Relaxed structures: Ir2Ni

The Ni and Ir atoms of Ir2Ni were arranged in different patterns on the sites that they share. All patterns used one cell of 6 atoms, and the atoms and the lattice relaxed.

Ir2Ni (Fmmm), relaxed in PBEsol:
{"group": "Fmmm", "cell": {"a": 3.788, "b": 3.789, "c": 10.801}, "sites": [["Ir", "8i", 0, 0, 0.3364], ["Ni", "4a", 0, 0, 0]]}

Ir2Ni (Cmcm), relaxed in PBEsol:
{"group": "Cmcm", "cell": {"a": 3.692, "b": 11.304, "c": 3.723}, "sites": [["Ir", "4c", 0, 0.0829, 0.75], ["Ir", "4c", 0, 0.2525, 0.25], ["Ni", "4c", 0, 0.4186, 0.75]]}

Ir2Ni (Cmmm), spin-polarized, relaxed in PBEsol:
{"group": "Cmmm", "cell": {"a": 3.755, "b": 11.255, "c": 3.692}, "sites": [["Ir", "2a", 0, 0, 0], ["Ir", "2c", 0, 0.5, 0.5], ["Ir", "4j", 0, 0.1694, 0.5], ["Ni", "4i", 0, 0.3365, 0]]}
